Relaxed structures: B2O3

Sheets with different numbers of (0001) layers were taken from layered B2O3, stacked as in the bulk. Each sheet stands free in vacuum, and its atoms and in-plane lattice relaxed.

A sheet of B2O3 (R-3c), 1 layer, relaxed in r2SCAN+rVV10 (VASP):
5
Lattice="4.3724 0 0 -2.1862 3.7866 0 0 0 13.0473" pbc="T T F"
B 0 0 6.524
O 3.018 0.178 6.524
O 0.832 1.084 6.524
B 2.186 1.262 6.524
O 2.709 2.524 6.524

A sheet of B2O3 (R-3c), 1 layer, relaxed in rev-vdW-DF2 (VASP):
5
Lattice="4.3988 0 0 -2.1994 3.8095 0 0 0 13.0473" pbc="T T F"
B 0 0 6.524
O 3.037 0.181 6.524
O 0.838 1.088 6.524
B 2.199 1.27 6.524
O 2.723 2.54 6.524

A sheet of B2O3 (R-3c), 2 layers, relaxed in r2SCAN+rVV10 (VASP):
10
Lattice="4.3667 0 0 -2.1834 3.7817 0 0 0 16.0411" pbc="T T F"
B 0 0 6.529
O 3.011 0.173 6.514
O 0.828 1.088 6.514
B 2.183 1.261 6.506
O 2.712 2.521 6.514
O 1.655 0 9.527
B 2.183 1.261 9.535
O 3.539 1.433 9.527
O 1.356 2.348 9.527
B 0 2.521 9.512

A sheet of B2O3 (R-3c), 2 layers, relaxed in rev-vdW-DF2 (VASP):
10
Lattice="4.3931 0 0 -2.1965 3.8045 0 0 0 16.0411" pbc="T T F"
B 0 0 6.49
O 3.03 0.176 6.478
O 0.834 1.092 6.478
B 2.197 1.268 6.47
O 2.726 2.536 6.478
O 1.668 0 9.563
B 2.197 1.268 9.571
O 3.559 1.444 9.563
O 1.363 2.36 9.563
B 0 2.536 9.551

A sheet of B2O3 (R-3c), 4 layers, relaxed in r2SCAN+rVV10 (VASP):
20
Lattice="4.3634 0 0 -2.1817 3.7788 0 0 0 22.0287" pbc="T T F"
B 2.182 1.26 6.545
B 0 0 6.569
O 3.007 0.171 6.554
O 0.826 1.089 6.554
O 2.712 2.519 6.554
O 1.649 0 9.534
O -0.825 1.428 9.534
O 1.357 2.35 9.534
B 0 2.519 9.509
B 2.182 1.26 9.559
B 0 0 12.469
O 0.532 1.26 12.495
B 0 2.519 12.519
O -1.357 2.688 12.495
O 0.825 3.61 12.495
B 0 0 15.483
O 1.355 0.171 15.475
O 3.538 1.089 15.475
B 2.182 1.26 15.459
O 1.652 2.52 15.475

A sheet of B2O3 (R-3c), 4 layers, relaxed in rev-vdW-DF2 (VASP):
20
Lattice="4.3891 0 0 -2.1945 3.801 0 0 0 22.0287" pbc="T T F"
B 2.195 1.267 6.449
B 0 0 6.469
O 3.026 0.174 6.457
O 0.832 1.093 6.457
O 2.725 2.534 6.457
O 1.661 0 9.503
B 2.195 1.267 9.526
O -0.831 1.439 9.503
O 1.364 2.362 9.503
B 0 2.534 9.481
B 0 0 12.503
O 0.533 1.267 12.525
B 0 2.534 12.547
O -1.364 2.706 12.525
O 0.831 3.629 12.525
B 0 0 15.58
O 1.362 0.174 15.572
O 3.558 1.093 15.572
B 2.195 1.267 15.559
O 1.664 2.534 15.572
